Relaxed structures: BaNbO3

In BaNbO3, a fraction x of the Nb atoms was replaced by Sn. Every composition used one cell of 10 atoms with 2 of these sites, and the atoms and the lattice relaxed.

BaNbO3 (Pm-3m), relaxed in TPSS (VASP):
{"group": "Pm-3m", "cell": {"a": 4.106}, "sites": [["Ba", "1a", 0, 0, 0], ["Nb", "1b", 0.5, 0.5, 0.5], ["O", "3c", 0, 0.5, 0.5]]}

Ba2NbSnO6 (Fm-3m), unstable to distortion according to a learned potential, relaxed in LDA (GPAW):
{"group": "Fm-3m", "cell": {"a": 8.298}, "sites": [["Ba", "8c", 0.25, 0.25, 0.25], ["Nb", "4a", 0, 0, 0], ["O", "24e", 0, 0, 0.2369], ["Sn", "4b", 0, 0, 0.5]]}

Ba2NbSnO6 (Fm-3m), unstable to distortion according to a learned potential, relaxed in BEEF-vdW (VASP):
{"group": "Fm-3m", "cell": {"a": 8.52}, "sites": [["Ba", "8c", 0.25, 0.25, 0.25], ["Nb", "4a", 0, 0, 0], ["O", "24e", 0, 0, 0.2357], ["Sn", "4b", 0, 0, 0.5]]}

Ba2NbSnO6 (Fm-3m), unstable to distortion according to a learned potential, relaxed in TPSS (VASP):
{"group": "Fm-3m", "cell": {"a": 8.452}, "sites": [["Ba", "8c", 0.25, 0.25, 0.25], ["Nb", "4a", 0, 0, 0], ["O", "24e", 0, 0, 0.2367], ["Sn", "4b", 0, 0, 0.5]]}

BaSnO3 (Pm-3m), relaxed in TPSS (VASP):
{"group": "Pm-3m", "cell": {"a": 4.158}, "sites": [["Ba", "1a", 0, 0, 0], ["O", "3c", 0, 0.5, 0.5], ["Sn", "1b", 0.5, 0.5, 0.5]]}
